Relaxed structures: IrO2

The outermost plane of O on both faces of a (100) film of IrO2 was replaced by S or Se. The film has 15 atoms in its cell. They relaxed, at the in-plane lattice that an earlier step gave it.

A (100) film of IrO2, about 11 Å thick, relaxed in PBE (VASP):
15
Lattice="4.5406 0 0 0 3.1894 0 0 0 23.821" pbc="T T F"
O 2.905 0 6.382
Ir 2.278 1.595 7.334
O 1.295 0 8.138
O 3.58 1.595 8.847
Ir 0.005 0 9.622
O 0.916 1.595 10.465
O 3.175 0 11.075
Ir 2.27 1.595 11.91
O 1.366 0 12.746
O 3.624 1.595 13.356
Ir 4.536 0 14.199
O 0.961 1.595 14.974
O 3.246 0 15.683
Ir 2.263 1.595 16.487
O 1.636 0 17.439

A (100) film of IrO2, about 11 Å thick, with S for the outermost O, relaxed in PBE (VASP):
15
Lattice="4.5406 0 0 0 3.1894 0 0 0 24.0558" pbc="T T F"
S 3.054 0 6.051
Ir 2.342 1.595 7.361
O 1.255 0 8.242
O 3.59 1.595 8.968
Ir 0.013 0 9.732
O 0.914 1.595 10.58
O 3.173 0 11.198
Ir 2.27 1.595 12.028
O 1.367 0 12.857
O 3.627 1.595 13.476
Ir 4.528 0 14.323
O 0.95 1.595 15.088
O 3.285 0 15.814
Ir 2.198 1.595 16.694
S 1.487 0 18.005

A (100) film of IrO2, about 11 Å thick, with Se for the outermost O, relaxed in PBE (VASP):
15
Lattice="4.5406 0 0 0 3.1894 0 0 0 24.0558" pbc="T T F"
Se 3.172 0 5.901
Ir 2.352 1.595 7.368
O 1.27 0 8.253
O 3.598 1.595 8.957
Ir 0.013 0 9.73
O 0.91 1.595 10.583
O 3.17 0 11.194
Ir 2.27 1.595 12.028
O 1.371 0 12.862
O 3.631 1.595 13.473
Ir 4.528 0 14.325
O 0.943 1.595 15.099
O 3.27 0 15.803
Ir 2.189 1.595 16.687
Se 1.369 0 18.155
